Relaxed structures: Cu6SiGe

A uniaxial stress strained Cu6SiGe along [100]. Positive strain is tensile. Indices refer to the conventional cell of the ordered crystal (Pmm2). The atoms and the rest of the lattice relaxed, so that the only stress is the imposed one.

Cu6SiGe (Pmm2), relaxed in r2SCAN (VASP):
{"group": "Pmm2", "cell": {"a": 4.126, "b": 5.206, "c": 4.479}, "sites": [["Cu", "1a", 0, 0, 0.8472], ["Cu", "1d", 0.5, 0.5, 0.1638], ["Cu", "2g", 0, 0.2432, 0.3335], ["Cu", "2h", 0.5, 0.2452, 0.6631], ["Ge", "1b", 0, 0.5, 0.819], ["Si", "1c", 0.5, 0, 0.1768]]}

Cu6SiGe (Pmm2), relaxed in PBEsol (GPAW):
{"group": "Pmm2", "cell": {"a": 4.127, "b": 5.199, "c": 4.477}, "sites": [["Cu", "1a", 0, 0, 0.8449], ["Cu", "1d", 0.5, 0.5, 0.1655], ["Cu", "2g", 0, 0.2435, 0.3336], ["Cu", "2h", 0.5, 0.2457, 0.6631], ["Ge", "1b", 0, 0.5, 0.8217], ["Si", "1c", 0.5, 0, 0.1746]]}

Cu6SiGe (Pmm2), -1% uniaxial strain along [100], relaxed in r2SCAN (VASP):
{"group": "Pmm2", "cell": {"a": 4.085, "b": 5.225, "c": 4.495}, "sites": [["Cu", "1a", 0, 0, 0.8483], ["Cu", "1d", 0.5, 0.5, 0.1633], ["Cu", "2g", 0, 0.2428, 0.3333], ["Cu", "2h", 0.5, 0.2451, 0.6631], ["Ge", "1b", 0, 0.5, 0.8184], ["Si", "1c", 0.5, 0, 0.1772]]}

Cu6SiGe (Pmm2), -1% uniaxial strain along [100], relaxed in PBEsol (GPAW):
{"group": "Pmm2", "cell": {"a": 4.085, "b": 5.217, "c": 4.493}, "sites": [["Cu", "1a", 0, 0, 0.8458], ["Cu", "1d", 0.5, 0.5, 0.1652], ["Cu", "2g", 0, 0.2431, 0.3333], ["Cu", "2h", 0.5, 0.2457, 0.6631], ["Ge", "1b", 0, 0.5, 0.8211], ["Si", "1c", 0.5, 0, 0.175]]}

Cu6SiGe (Pmm2), -2% uniaxial strain along [100], relaxed in r2SCAN (VASP):
{"group": "Pmm2", "cell": {"a": 4.044, "b": 5.245, "c": 4.511}, "sites": [["Cu", "1a", 0, 0, 0.8493], ["Cu", "1d", 0.5, 0.5, 0.1629], ["Cu", "2g", 0, 0.2424, 0.3331], ["Cu", "2h", 0.5, 0.245, 0.6631], ["Ge", "1b", 0, 0.5, 0.8179], ["Si", "1c", 0.5, 0, 0.1775]]}

Cu6SiGe (Pmm2), -2% uniaxial strain along [100], relaxed in PBEsol (GPAW):
{"group": "Pmm2", "cell": {"a": 4.044, "b": 5.237, "c": 4.51}, "sites": [["Cu", "1a", 0, 0, 0.8468], ["Cu", "1d", 0.5, 0.5, 0.1649], ["Cu", "2g", 0, 0.2427, 0.3331], ["Cu", "2h", 0.5, 0.2457, 0.6632], ["Ge", "1b", 0, 0.5, 0.8205], ["Si", "1c", 0.5, 0, 0.1752]]}

Cu6SiGe (Pmm2), -3% uniaxial strain along [100], relaxed in r2SCAN (VASP):
{"group": "Pmm2", "cell": {"a": 4.002, "b": 5.266, "c": 4.529}, "sites": [["Cu", "1a", 0, 0, 0.8504], ["Cu", "1d", 0.5, 0.5, 0.1626], ["Cu", "2g", 0, 0.242, 0.3328], ["Cu", "2h", 0.5, 0.2449, 0.6632], ["Ge", "1b", 0, 0.5, 0.8174], ["Si", "1c", 0.5, 0, 0.1777]]}

Cu6SiGe (Pmm2), -3% uniaxial strain along [100], relaxed in PBEsol (GPAW):
{"group": "Pmm2", "cell": {"a": 4.003, "b": 5.258, "c": 4.53}, "sites": [["Cu", "1a", 0, 0, 0.8478], ["Cu", "1d", 0.5, 0.5, 0.1646], ["Cu", "2g", 0, 0.2423, 0.3329], ["Cu", "2h", 0.5, 0.2456, 0.6632], ["Ge", "1b", 0, 0.5, 0.8201], ["Si", "1c", 0.5, 0, 0.1753]]}

Cu6SiGe (Pmm2), -3% uniaxial strain along [100], other dimensions held, relaxed in r2SCAN (VASP):
{"group": "Pmm2", "cell": {"a": 4.002, "b": 5.207, "c": 4.479}, "sites": [["Cu", "1a", 0, 0, 0.8487], ["Cu", "1d", 0.5, 0.5, 0.1632], ["Cu", "2g", 0, 0.2427, 0.3328], ["Cu", "2h", 0.5, 0.2453, 0.6635], ["Ge", "1b", 0, 0.5, 0.8185], ["Si", "1c", 0.5, 0, 0.177]]}

Cu6SiGe (Pmm2), -3% uniaxial strain along [100], other dimensions held, relaxed in PBEsol (GPAW):
{"group": "Pmm2", "cell": {"a": 4.003, "b": 5.199, "c": 4.477}, "sites": [["Cu", "1a", 0, 0, 0.8463], ["Cu", "1d", 0.5, 0.5, 0.1649], ["Cu", "2g", 0, 0.243, 0.3329], ["Cu", "2h", 0.5, 0.2458, 0.6635], ["Ge", "1b", 0, 0.5, 0.8211], ["Si", "1c", 0.5, 0, 0.1749]]}
